Relaxed structures: MgCdSSe

Films of MgCdSSe with (11-20) faces were cut to different thicknesses. Each has the bulk's composition, and bare surfaces. Indices refer to the conventional cell of the ordered crystal (P3m1). The in-plane lattice was held at the bulk's, and all atoms relaxed.

MgCdSSe (P3m1), relaxed in r2SCAN (VASP):
{"group": "P3m1", "cell": {"a": 4.192, "c": 6.771}, "sites": [["Cd", "1c", "2/3", "1/3", 0.9923], ["Mg", "1a", 0, 0, 0.5079], ["S", "1a", 0, 0, 0.869], ["Se", "1c", "2/3", "1/3", 0.3848]]}

The (11-20) surface of MgCdSSe (P3m1), 4.2 Å film, relaxed in r2SCAN (VASP):
8
Lattice="6.771 0 0 0 7.2607 0 0 0 15.0865" pbc="T T F"
Se 4.29 6.129 6.296
S 1.02 3.565 6.375
Mg 3.223 4.03 7.127
Cd 6.675 5.638 7.147
Cd 6.675 2.007 7.939
Mg 3.223 0.4 7.959
S 1.02 7.195 8.712
Se 4.29 2.498 8.79

The (11-20) surface of MgCdSSe (P3m1), 6.3 Å film, relaxed in r2SCAN (VASP):
12
Lattice="6.771 0 0 0 7.2607 0 0 0 17.1729" pbc="T T F"
Se 4.184 6.22 6.346
S 0.931 3.504 6.391
Mg 3.213 3.968 6.807
Cd 6.629 5.67 6.87
Mg 3.458 0.006 8.586
Cd 0.234 2.412 8.586
Se 4.272 2.483 8.586
S 0.975 7.2 8.586
Cd 6.629 5.67 10.303
Mg 3.213 3.968 10.366
S 0.931 3.504 10.781
Se 4.184 6.22 10.827

The (11-20) surface of MgCdSSe (P3m1), 8.3 Å film, relaxed in r2SCAN (VASP):
16
Lattice="6.771 0 0 0 7.2607 0 0 0 19.2594" pbc="T T F"
Se 4.18 6.183 6.294
S 0.916 3.545 6.365
Mg 3.171 3.992 6.921
Cd 6.589 5.664 6.995
Mg 3.422 0.02 8.451
Cd 0.16 2.384 8.454
Se 4.244 2.46 8.637
S 0.963 7.215 8.634
S 0.963 3.585 10.626
Se 4.244 6.091 10.622
Mg 3.422 3.65 10.808
Cd 0.16 6.015 10.805
Mg 3.171 0.361 12.339
Cd 6.589 2.034 12.265
S 0.916 7.175 12.894
Se 4.18 2.553 12.965
